Relaxed structures: RuPt

Films of RuPt with (100) faces were cut to different thicknesses. Each has the bulk's composition, and bare surfaces. Indices refer to the conventional cell of the ordered crystal (Pmn21). On the hexagonal axes of the simpler crystal in which Ru and Pt aren't told apart, (100) is of the type {11-20}. The in-plane lattice was held at the bulk's, and all atoms relaxed.

RuPt (Pmn21), relaxed in r2SCAN (VASP):
{"group": "Pmn2_1", "cell": {"a": 2.738, "b": 8.932, "c": 4.738}, "sites": [["Pt", "2a", 0, 0.0047, 0.8248], ["Pt", "2a", 0, 0.2598, 0.1713], ["Ru", "2a", 0, 0.4966, 0.8346], ["Ru", "2a", 0, 0.7362, 0.1693]]}

RuPt (Pmn21), relaxed in PBEsol (VASP):
{"group": "Pmn2_1", "cell": {"a": 2.722, "b": 8.864, "c": 4.709}, "sites": [["Pt", "2a", 0, 0.0041, 0.8272], ["Pt", "2a", 0, 0.2596, 0.1705], ["Ru", "2a", 0, 0.4966, 0.8338], ["Ru", "2a", 0, 0.7375, 0.1686]]}

The (100) surface of RuPt (Pmn21), 4.1 Å film, relaxed in r2SCAN (VASP):
12
Lattice="8.9329 0 0 0 4.7375 0 0 0 15.7219" pbc="T T F"
Pt 2.288 0.808 6.429
Pt 0.052 4.021 6.463
Ru 6.743 0.377 6.679
Ru 4.533 4.263 6.679
Pt 0.061 1.686 7.861
Ru 4.169 1.862 7.861
Pt 6.549 2.7 7.861
Ru 2.169 3.238 7.861
Ru 6.743 0.377 9.043
Ru 4.533 4.263 9.043
Pt 2.288 0.808 9.293
Pt 0.052 4.021 9.259

The (100) surface of RuPt (Pmn21), 4.1 Å film, relaxed in PBEsol (VASP):
12
Lattice="8.8635 0 0 0 4.7092 0 0 0 15.7219" pbc="T T F"
Pt 2.304 0.759 6.494
Pt 8.851 4.086 6.533
Ru 6.548 0.515 6.688
Ru 4.463 4.039 6.658
Pt 0.098 1.731 7.861
Ru 4.303 1.72 7.861
Pt 6.605 2.855 7.861
Ru 2.258 3.15 7.861
Ru 6.548 0.515 9.034
Ru 4.463 4.039 9.064
Pt 2.304 0.759 9.227
Pt 8.851 4.086 9.189

The (100) surface of RuPt (Pmn21), 5.4 Å film, relaxed in r2SCAN (VASP):
16
Lattice="8.9329 0 0 0 4.7375 0 0 0 17.0829" pbc="T T F"
Pt 2.344 0.713 6.549
Pt 0.034 4.02 6.524
Ru 6.607 0.646 6.74
Ru 4.539 4.114 6.738
Pt 6.72 3.007 7.676
Pt 0.09 1.619 7.775
Ru 4.4 1.721 7.843
Ru 2.318 3.112 7.835
Ru 6.615 0.743 9.247
Ru 4.533 4.09 9.24
Pt 8.843 3.987 9.308
Pt 2.213 0.638 9.407
Ru 4.394 1.745 10.345
Ru 2.326 3.014 10.343
Pt 6.589 3.082 10.534
Pt 8.899 1.651 10.559

The (100) surface of RuPt (Pmn21), 5.4 Å film, relaxed in PBEsol (VASP):
16
Lattice="8.8635 0 0 0 4.7092 0 0 0 17.0829" pbc="T T F"
Pt 2.313 0.717 6.548
Pt 0.018 3.989 6.546
Ru 6.549 0.666 6.742
Ru 4.493 4.065 6.721
Pt 6.649 3.016 7.737
Pt 0.069 1.609 7.777
Ru 2.294 3.097 7.833
Ru 4.368 1.679 7.859
Ru 4.496 4.033 9.224
Pt 2.214 0.662 9.346
Ru 6.57 0.742 9.25
Pt 8.795 3.963 9.306
Ru 2.315 3.021 10.341
Ru 4.37 1.71 10.361
Pt 8.845 1.634 10.537
Pt 6.551 3.071 10.535

The (100) surface of RuPt (Pmn21), 6.8 Å film, relaxed in r2SCAN (VASP):
20
Lattice="8.9329 0 0 0 4.7375 0 0 0 18.4439" pbc="T T F"
Pt 2.316 0.709 6.556
Pt 8.913 4.073 6.57
Ru 6.531 0.645 6.663
Ru 4.497 4.039 6.659
Pt 0.048 1.669 7.773
Ru 4.441 1.677 7.841
Pt 6.678 3.026 7.751
Ru 2.338 3.133 7.882
Pt 2.322 0.788 9.222
Ru 6.52 0.754 9.222
Ru 4.507 3.893 9.222
Pt 8.902 4 9.222
Ru 4.441 1.677 10.603
Ru 2.338 3.133 10.562
Pt 0.048 1.669 10.671
Pt 6.678 3.026 10.693
Ru 6.531 0.645 11.781
Ru 4.497 4.039 11.785
Pt 2.316 0.709 11.888
Pt 8.913 4.073 11.874

The (100) surface of RuPt (Pmn21), 6.8 Å film, relaxed in PBEsol (VASP):
20
Lattice="8.8635 0 0 0 4.7092 0 0 0 18.4439" pbc="T T F"
Pt 2.293 0.717 6.572
Pt 8.851 4.026 6.576
Ru 6.493 0.663 6.675
Ru 4.457 4.007 6.673
Pt 0.032 1.639 7.788
Pt 6.623 3.029 7.773
Ru 4.41 1.658 7.853
Ru 2.308 3.117 7.88
Pt 2.298 0.787 9.222
Ru 6.499 0.757 9.222
Ru 4.469 3.879 9.222
Pt 8.848 3.959 9.222
Ru 4.41 1.658 10.59
Ru 2.308 3.117 10.564
Pt 0.032 1.639 10.656
Pt 6.623 3.029 10.671
Ru 6.493 0.663 11.769
Ru 4.457 4.007 11.771
Pt 2.293 0.717 11.872
Pt 8.851 4.026 11.867

The (100) surface of RuPt (Pmn21), 8.2 Å film, relaxed in r2SCAN (VASP):
24
Lattice="8.9329 0 0 0 4.7375 0 0 0 19.8049" pbc="T T F"
Pt 2.323 0.693 6.524
Pt 8.899 4.073 6.533
Ru 6.561 0.67 6.674
Ru 4.528 4.038 6.672
Pt 0.067 1.665 7.763
Ru 4.447 1.682 7.808
Pt 6.689 3.041 7.804
Ru 2.352 3.12 7.848
Pt 2.324 0.793 9.207
Ru 6.556 0.764 9.206
Pt 0.04 3.946 9.235
Ru 4.469 3.94 9.21
Ru 4.464 1.571 10.595
Pt 8.893 1.578 10.57
Ru 2.377 3.133 10.599
Pt 6.609 3.161 10.598
Pt 2.244 0.673 12.001
Ru 6.581 0.751 11.957
Pt 8.866 4.034 12.042
Ru 4.486 4.05 11.997
Ru 4.405 1.669 13.132
Ru 2.372 3.038 13.131
Pt 0.034 1.704 13.272
Pt 6.61 3.062 13.281

The (100) surface of RuPt (Pmn21), 8.2 Å film, relaxed in PBEsol (VASP):
24
Lattice="8.8635 0 0 0 4.7092 0 0 0 19.8049" pbc="T T F"
Pt 2.295 0.7 6.556
Pt 8.831 4.029 6.555
Ru 6.515 0.681 6.684
Ru 4.48 4.006 6.687
Pt 0.044 1.642 7.777
Ru 4.412 1.661 7.83
Pt 6.625 3.041 7.829
Ru 2.317 3.101 7.857
Pt 2.296 0.788 9.216
Ru 6.522 0.765 9.212
Pt 0.036 3.926 9.238
Ru 4.431 3.917 9.214
Ru 4.432 1.562 10.59
Pt 8.827 1.571 10.567
Ru 2.342 3.119 10.593
Pt 6.567 3.143 10.589
Ru 6.546 0.747 11.948
Pt 2.238 0.687 11.976
Ru 4.451 4.015 11.975
Pt 8.819 3.997 12.028
Ru 4.383 1.651 13.118
Ru 2.349 3.035 13.121
Pt 0.032 1.674 13.25
Pt 6.569 3.054 13.249
